Relaxed structures: B2NP

In B2NP, every P atom was replaced by As or Sb. Each began in the structure of B2NP, and the atoms and the lattice relaxed within its symmetry.

B2NP (C2/m), unstable to distortion according to a learned potential, relaxed in rev-vdW-DF2 (VASP):
{"group": "C2/m", "cell": {"a": 14.402, "b": 2.832, "c": 5.047, "beta": 108.54}, "sites": [["B", "4i", 0.1254, 0.5, 0.58], ["B", "4i", 0.1256, 0, 0.1642], ["N", "4i", 0.1265, 0.5, 0.2925], ["P", "4i", 0.1229, 0, 0.7915]]}

B2NAs (C2/m), relaxed in rev-vdW-DF2 (VASP):
{"group": "C2/m", "cell": {"a": 13.08, "b": 2.615, "c": 5.37, "beta": 107.69}, "sites": [["As", "4i", 0.0956, 0, 0.4266], ["B", "4i", 0.169, 0, 0.1218], ["B", "4i", 0.183, 0.5, 0.7413], ["N", "4i", 0.1477, 0.5, 0.9709]]}

B2NSb (C2/m), unstable to distortion according to a learned potential, relaxed in rev-vdW-DF2 (VASP):
{"group": "C2/m", "cell": {"a": 14.112, "b": 2.754, "c": 5.666, "beta": 110.33}, "sites": [["B", "4i", 0.1749, 0, 0.108], ["B", "4i", 0.1883, 0.5, 0.7545], ["N", "4i", 0.1542, 0.5, 0.9664], ["Sb", "4i", 0.0927, 0, 0.4057]]}

B2NAs (C2/m), held on the lattice of B2NP, relaxed in rev-vdW-DF2 (VASP):
{"group": "C2/m", "cell": {"a": 14.394, "b": 2.832, "c": 5.046, "beta": 108.66}, "sites": [["As", "4i", 0.1071, 0, 0.8157], ["B", "4i", 0.1712, 0, 0.2366], ["B", "4i", 0.1774, 0.5, 0.6541], ["N", "4i", 0.1606, 0.5, 0.3604]]}
